Relaxed structures: Li8HfO6

The amount of N in Li8HfO6 was varied, by putting it in place of one O atom in cells of 30 and 15 atoms. In each cell the atoms and the lattice relaxed.

Li8HfO6 (R-3), relaxed in PBE (VASP):
{"group": "R-3", "cell": {"a": 5.492, "c": 15.483}, "sites": [["Hf", "3a", 0, 0, 0], ["Li", "6c", 0, 0, 0.3453], ["Li", "18f", 0.0193, 0.3755, 0.8788], ["O", "18f", 0.0117, 0.3153, 0.0809]]}

N substituting for O in Li8HfO6 (R-3), 8.33% N, spin-polarized, relaxed in PBE (VASP):
30
Lattice="2.7683 4.7868 0.0476 2.7462 -4.7739 -0.0286 -0.043 -3.2696 -10.4026" pbc="T T T"
Hf -0.034 -3.263 -10.396
Li 2.711 -4.866 -10.227
O 3.77 -3.315 -9.136
O 0.777 -1.77 -9.137
O 3.628 0.069 -9.103
Li 1.983 -3.189 -8.52
Li 4.387 -1.565 -8.486
Li 1.789 -0.284 -8.5
Li 3.791 -3.395 -7.09
Li 0.708 -1.79 -7.119
Li 3.637 0.133 -7.071
O 1.904 -3.203 -6.46
O 4.432 -1.652 -6.474
O 1.805 -0.255 -6.495
Li 2.641 -4.93 -5.423
Hf 2.717 -1.652 -5.22
Li 2.688 1.681 -4.973
N 3.581 -0.091 -3.979
O 3.658 -2.981 -3.89
O 1.049 -1.675 -3.935
Li 1.856 -3.368 -3.26
Li 4.811 -1.496 -3.276
Li 1.639 0.125 -3.328
Li 3.709 -2.96 -1.874
Li 1.1 -1.682 -1.881
Li 3.499 -0.03 -1.838
O 1.863 -3.298 -1.247
O 4.717 -1.472 -1.242
O 1.707 0.066 -1.248
Li 2.771 1.616 -0.136

N substituting for O in Li8HfO6 (R-3), 16.7% N, spin-polarized, relaxed in PBE (VASP):
15
Lattice="2.7957 4.8251 0.0934 2.7425 -4.7941 -0.0581 -2.8111 -1.7013 -5.2537" pbc="T T T"
Li -0.1 -3.16 -5.074
N 0.795 -4.956 -4.088
O 1.033 -1.723 -3.972
O 0.913 1.767 -3.859
Li 1.835 -3.43 -3.318
Li -0.72 -1.583 -3.33
Li 1.632 0.08 -3.335
Li 1.071 -1.756 -1.898
Li 3.505 -0.08 -1.872
Li 0.938 1.793 -1.843
O 1.829 -3.389 -1.326
O 1.706 -0.012 -1.277
O 1.965 3.264 -1.183
Li 2.697 1.509 -0.134
Hf 2.786 4.808 0.074
